Computed properties of InAl4BSb6 (P3m1)

This crystal was modelled from InAl4BAs6 (P3m1; itself made from AlAs by substitution) by replacing As by Sb.

Method
The geometry is from r2SCAN (our DFT code, 500 eV cutoff) under symmetry constraints. Single-point runs followed with the hybrid HSEsol+SOC (our DFT code). Values from PBEsol (our DFT code) follow a separate relaxation.

Computing times, on virtual CPUs of a shared AMD EPYC server
Method | k-points | One run
r2SCAN (our DFT code) | 7×7×1 | 46 s on 1 CPU
r2SCAN (VASP) | 7×7×1 | not given
PBEsol (our DFT code) | 7×7×1 | 28 s on 1 CPU
MS2 (GPAW) | 7×7×1 | not given
HLE17 (VASP) | 7×7×1 | not given
HSEsol+SOC (our DFT code) | 4×4×1 | 3 min on 4 CPUs
One run is the wall time to compute the 12-atom cell from scratch, at fixed geometry with those k-points, plus any analysis of its bands, orbitals and charges, which differs between methods.

HSEsol is HSE06's screened hybrid on PBEsol in place of PBE. A review of the runs doubts the band gap from HSEsol+SOC (our DFT code), as the k-points may have missed a band edge, or a crossing of bands.

Structure
data_InAl4BSb6
_symmetry_space_group_name_H-M 'P3m1'
_symmetry_Int_Tables_number 156
_cell_length_a 4.315
_cell_length_b 4.315
_cell_length_c 21.256
_cell_angle_alpha 90
_cell_angle_beta 90
_cell_angle_gamma 120
loop_
_atom_site_label
_atom_site_fract_x
_atom_site_fract_y
_atom_site_fract_z
B1 0.6667 0.3333 0.8357
Al1 0 0 0.9933
Al2 0.3333 0.6667 0.162
Al3 0.6667 0.3333 0.3307
Al4 0 0 0.4996
Sb1 0.3333 0.6667 0.0364
Sb2 0.6667 0.3333 0.2052
Sb3 0 0 0.374
Sb4 0.3333 0.6667 0.5424
Sb5 0.6667 0.3333 0.7287
Sb6 0 0 0.8673
In1 0.3333 0.6667 0.6746

Properties
Property | Method and value
Band gap (eV) | r2SCAN gives 0.00, HSEsol+SOC gives 0.48, PBEsol gives 0.00
Formation energy (eV/atom) | r2SCAN gives −0.047, PBEsol gives 0.086
Volume per atom (Å³) | r2SCAN gives 28.57, PBEsol gives 28.17
Bulk modulus (GPa) | PBEsol gives 55

It has no band gap in r2SCAN.

Stability
At 0 K, r2SCAN finds no imaginary vibration at the zone centre.